Relaxed structures: Li2TaNbO6

Shear strain was applied to Li2TaNbO6 between [0001] and [1-100]. The strain is the decrease of the right angle between them, in hundredths of a radian. Only the atoms relaxed in the strained cells.

Li2TaNbO6 (R3), +1.2% shear strain between [0001] and [1-100], relaxed in PBE (VASP):
10
Lattice="-4.8264 -1.5445 2.6251 -4.7991 3.0023 0 -4.8264 -1.5445 -2.6251" pbc="T T T"
O -8.353 -0.11 -1.945
O -6.113 1.609 -1.038
O -6.135 -1.775 -0.917
Ta -12.337 -0.073 0
Li -9.235 -0.04 0.004
Li -5.131 -0.037 -0.004
Nb -2.115 -0.015 0
O -8.345 1.683 0.913
O -8.368 -1.694 1.038
O -6.128 0.018 1.948

Li2TaNbO6 (R3), +2.4% shear strain between [0001] and [1-100], relaxed in PBE (VASP):
10
Lattice="-4.8355 -1.5734 2.6251 -4.7809 2.9734 0 -4.8355 -1.5734 -2.6251" pbc="T T T"
O -8.35 -0.148 -1.942
O -6.101 1.562 -1.041
O -6.146 -1.824 -0.916
Ta -12.337 -0.146 0
Li -9.233 -0.08 0.009
Li -5.133 -0.074 -0.008
Nb -2.115 -0.031 0
O -8.335 1.642 0.912
O -8.38 -1.736 1.041
O -6.131 -0.033 1.944

Li2TaNbO6 (R3), +3.6% shear strain between [0001] and [1-100], relaxed in PBE (VASP):
10
Lattice="-4.8446 -1.6023 2.6251 -4.7628 2.9445 0 -4.8446 -1.6023 -2.6251" pbc="T T T"
O -8.346 -0.186 -1.939
O -6.089 1.515 -1.043
O -6.156 -1.873 -0.916
Ta -12.336 -0.218 0
Li -9.229 -0.12 0.014
Li -5.136 -0.112 -0.012
Nb -2.116 -0.046 0
O -8.324 1.601 0.912
O -8.392 -1.777 1.043
O -6.134 -0.084 1.94
